Relaxed structures: AgAuY2O4

In AgAuY2O4, one Y atom in 8 was replaced by Zn, Cd or Sn. All runs used one cell of 32 atoms, in which the atoms and the lattice relaxed.

Sn substituting for Y in AgAuY2O4 (P-6m2), 1 in 8, relaxed in PBEsol:
{"group": "P3m1", "cell": {"a": 6.992, "c": 12.153}, "sites": [["Ag", "1b", "1/3", "2/3", 0.502], ["Ag", "3d", 0.3575, 0.1787, 0.4993], ["Au", "1c", "2/3", "1/3", 0.9999], ["Au", "3d", 0.1635, 0.3269, 0.9999], ["O", "1b", "1/3", "2/3", 0.3333], ["O", "1b", "1/3", "2/3", 0.6718], ["O", "1c", "2/3", "1/3", 0.1646], ["O", "1c", "2/3", "1/3", 0.8344], ["O", "3d", 0.1585, 0.3169, 0.834], ["O", "3d", 0.1664, 0.3328, 0.1648], ["O", "3d", 0.3274, 0.1637, 0.6679], ["O", "3d", 0.3348, 0.1674, 0.3315], ["Sn", "1a", 0, 0, 0.7457], ["Y", "1a", 0, 0, 0.2494], ["Y", "3d", 0.0002, 0.5001, 0.2473], ["Y", "3d", 0.0005, 0.5002, 0.755]]}
